Computed properties of Co5CuP (P4/mmm)

This crystal was modelled from Pt5CuP (P4/mmm) by replacing Pt by Co.

Method
VASP relaxed the cell in r2SCAN, with PBE PAW potentials (P, Co, Cu), a 500 eV cutoff, Gaussian smearing of 0.1 eV. That geometry also served for the hybrid HSE06 (VASP) and PBEsol+SOC (VASP). A copy was also relaxed with PBEsol (VASP).

Computing times, on virtual CPUs of a shared Intel Xeon server
Method | k-points | One run
r2SCAN (VASP) | 10×10×6 | not given
r2SCAN (GPAW) | 10×10×6 | 7.7 min on 8 CPUs
PBEsol (VASP) | 10×10×6 | not given
PBEsol+SOC (VASP) | 10×10×6 | not given
HSE06 (VASP) | 8×8×6 | not given
RPA@PBEsol (VASP) | n/a | not given
PBEsol+DMFT (w2dynamics) | 12×12×8 | not given
One run is the wall time to compute the 7-atom cell from scratch, at fixed geometry with those k-points, plus any analysis of its bands, orbitals and charges, which differs between methods. HSE06 (VASP) takes its exact exchange from every second k-point along each axis. The RPA's time for a cell covers about twenty starts of its program, on the primitive cell and several k-meshes, which count as one run. DMFT's k-points and times are for primitive cells, which can have fewer atoms, and one run covers its bands and all the iterations of its loop.

r2SCAN tends to overstate a metal's moments. The formation energy's elemental references include orthorhombic P. HSE06 tends to make a metal's bands too wide and its moments too large, so a GGA is often nearer to measurement. The density of states is a broadened average over interpolated bands, and can be 20% or more from the value at the Fermi level itself. Bulk Co5CuP was computed with parallel spins. At its relaxed geometry under PBEsol, one antiparallel start ends about 25 meV per magnetic atom higher, and no other order was tried. That test may not hold for r2SCAN, which finds much larger moments.

Structure
The crystal is tetragonal (P4/mmm). Its primitive cell in fractional coordinates:
a, b, c = 3.658, 3.658, 5.929 Å; α, β, γ = 90°, 90°, 90°
P 0 0 0.5
Cu 0.5 0.5 0
Co 0 0 0
Co 0 0.5 0.2825
Co 0 0.5 0.7175
Co 0.5 0 0.2825
Co 0.5 0 0.7175

Stability
At 0 K, the machine-learned potential SevenNet-l3i5 finds no imaginary vibration in a supercell of 56 atoms. The RPA's numerical error is about 5 meV per atom in a crystal with a clear gap and 15 in one without (40 in a magnetic metal), or at times three times that, so it doesn't resolve smaller differences. Its formation energies count from magnetic elements whose own energies can be 0.1 to 0.2 eV per atom off. In RPA@PBEsol (VASP), at the r2SCAN geometry and so with some strain energy, this crystal's formation energy from the elements is 0.008 eV/atom.

Properties
Property | r2SCAN | HSE06 | PBEsol | PBEsol+SOC
Formation energy (eV/atom) | −0.003 | n/a | −0.057 | n/a
Spin moment per atom (μB) | 1.07 | 1.23 | 0.85 | 0.87
Volume per atom (Å³) | 11.34 | n/a | 10.92 | n/a
Density of states at E_F (states/eV per atom) | 0.88 | 0.30 | 1.39 | 1.43

It has no band gap in r2SCAN, and the states at the Fermi level are mainly Co d. It has none in HSE06 either. Dynamical mean-field theory (PBEsol+DMFT in w2dynamics; U = 7.3 eV and J = 0.88 eV on Co d; U = 9.4 eV and J = 0.98 eV on Cu d; a static U of 2 eV on P p) describes the paramagnet at 600 K. Such results depend on U and J, and some true Mott insulators stay metals. The paramagnet is a metal whose carriers scatter off the localised d electrons of Co, so no mass enhancement is given. It has unscreened d moments of up to 1.6 μB.